Tetragonal Y2NbVSe8 from first principles

This crystal was modelled from YVO4 (I41/a) by replacing O by Se, then replacing 50% of the V by Nb in an ordered pattern.

Structure relaxed by r2SCAN in the program VASP. Also run on that structure: the hybrid HSE06 (VASP). Relaxed separately: PBEsol (GPAW).

Computing times, on virtual CPUs of a shared AMD EPYC server
Method | k-points | One run
r2SCAN (VASP) | 4×4×4 | not given
r2SCAN (GPAW) | 4×4×4 | 6.9 min on 8 CPUs
PBEsol (GPAW) | 4×4×4 | 3.1 min on 2 CPUs
revTPSS (VASP) | 4×4×4 | not given
TM (VASP) | 4×4×4 | not given
HSE06 (VASP) | 3×3×3 | not given
CAM-B3LYP (VASP) | 3×3×3 | not given
One run is the wall time to compute the 12-atom cell from scratch, at fixed geometry with those k-points, plus any analysis of its bands, orbitals and charges, which differs between methods.

A machine-learned potential finds that this structure, once disturbed, distorts and gains at least 50 meV per atom.

Property | r2SCAN | HSE06 | PBEsol
Band gap (eV) | 0.47 | 1.00 | 0.16
Formation energy (eV/atom) | −1.166 | n/a | −0.946
Volume per atom (Å³) | 25.85 | n/a | 24.77
Harmonic-mean electron mass (m_e) | 1.319 | n/a | n/a
Harmonic-mean hole mass (m_e) | 0.89 | n/a | n/a

In r2SCAN the gap is direct; the valence edge is mainly Se p; the conduction edge is mainly V d and Nb d. CAM-B3LYP typically makes a semiconductor's gap 2.5 eV too wide. The hybrid CAM-B3LYP in the program VASP disagrees on the band gap, giving 3.62 eV. Local-orbital vdW-DF in the program SIESTA disagrees on the volume per atom, giving 27.80 Å³.

At 0 K, r2SCAN finds it unstable against strain.

data_Y2NbVSe8
_symmetry_space_group_name_H-M 'I-4'
_symmetry_Int_Tables_number 82
_cell_length_a 6.514
_cell_length_b 6.514
_cell_length_c 14.618
_cell_angle_alpha 90
_cell_angle_beta 90
_cell_angle_gamma 90
loop_
_atom_site_label
_atom_site_fract_x
_atom_site_fract_y
_atom_site_fract_z
Se1 0.2599 0.1538 0.4191
Se2 0.1541 0.2174 0.1678
Nb1 0 0.5 0.25
V1 0 0 0.5
Y1 0.5 0 0.25
Y2 0 0 0